Computed properties of Sr2Ca2Ru4SiGe3 (I4mm)

This crystal was derived from SrCaRu2Ge2 (P4mm) by replacing 25% of the Ge by Si in an ordered pattern.

Our DFT code relaxed the cell in r2SCAN, with our DFT code's soft PAW datasets, plane waves to 500 eV, Gaussian smearing of 0.1 eV. That geometry also served for TPSS (VASP). A copy was also relaxed with PBEsol (our DFT code) and the machine-learned potential PET-OMAD-S.

Computing times, on virtual CPUs of a shared AMD EPYC server
Method | k-points | One run
r2SCAN (our DFT code) | 6×6×6 | 2 min on 1 CPU
PBEsol (our DFT code) | 6×6×6 | 61 s on 1 CPU
TPSS (VASP) | 6×6×6 | not given
PET-OMAD-S | n/a | under 1 s on 1 CPU
One run is the wall time to compute the 12-atom cell from scratch, at fixed geometry with those k-points, plus any analysis of its bands, orbitals and charges, which differs between methods.

The density of states is a broadened average over interpolated bands, and can be 20% or more from the value at the Fermi level itself.

Tetragonal, I4mm (No. 107), with a = 6.129 Å, c = 13.910 Å
Ca 4b (0, 1/2, 0.1851)
Si 2a (0, 0, 0.2587)
Ge 2a (0, 0, 0.7470), 4b (0, 1/2, 0.4209)
Sr 2a (0, 0, 0.9974), 2a (0, 0, 0.4993)
Ru 8c (0.248, 0.248, 0.3321)

Property | r2SCAN | PBEsol | PET-OMAD-S | TPSS
Formation energy (eV/atom) | −0.597 | −0.546 | −0.551 | n/a
Volume per atom (Å³) | 21.78 | 21.26 | 21.11 | n/a
Bulk modulus (GPa) | n/a | 58 | 54 | n/a
Density of states within 0.4 eV of E_F (states/eV per atom) | 0.39 | 0.45 | n/a | 0.44
Shear modulus (GPa) | n/a | 38 | 37 | n/a
Debye temperature from elasticity (K) | n/a | 302 | 297 | n/a

It has no band gap in r2SCAN, and the states at the Fermi level are mainly Ru d and Ge p.

At 0 K, r2SCAN finds no imaginary vibration at the zone centre. Its r2SCAN energy of mixing from SrCaRu2Ge2 and SrCaRu2Si2 in the P4mm structure is −4 meV/atom.